Trigonal Ge5S4Se6 from first principles

Ge5S4Se6 was derived from Sn5S4Se6 (P-3m1; itself made from SnSe2 by substitution) by replacing Sn by Ge.

How was it computed?
Structure relaxed by rev-vdW-DF2 in the program VASP. Also run on that structure: r2SCAN (VASP).

Computing times, on virtual CPUs of a shared server
Method | k-points | One run
rev-vdW-DF2 (VASP) | 10×10×1 | 3.8 min on 8 CPUs
r2SCAN (VASP) | 10×10×1 | 19 min on 4 CPUs
One run is the wall time to compute the 15-atom cell from scratch, at fixed geometry with those k-points, plus any analysis of its bands, orbitals and charges, which differs between methods.

The density of states is a broadened average over interpolated bands, and can be 20% or more from the value at the Fermi level itself. The formation energy's elemental references include the S8 molecule.

Where are the atoms?
{"space_group": "P-3m1 (No. 164)", "abc_angstrom": [3.543, 3.543, 29.886], "angles": [90, 90, 120], "sites": [["S", "2d", 0.6667, 0.3333, 0.255], ["S", "2d", 0.6667, 0.3333, 0.454], ["Se", "2d", 0.3333, 0.6667, 0.1554], ["Se", "2d", 0.6667, 0.3333, 0.0515], ["Se", "2d", 0.3333, 0.6667, 0.3526], ["Ge", "2c", 0, 0, 0.3015], ["Ge", "2c", 0, 0, 0.1037], ["Ge", "1b", 0, 0, 0.5]]}

What does the calculation predict?
Property | rev-vdW-DF2 | r2SCAN
Formation energy (eV/atom) | −0.194 | n/a
Volume per atom (Å³) | 21.66 | n/a
Density of states within 0.4 eV of E_F (states/eV per atom) | 0.25 | 0.17

It has no band gap in rev-vdW-DF2, and the states at the Fermi level are mainly Se p.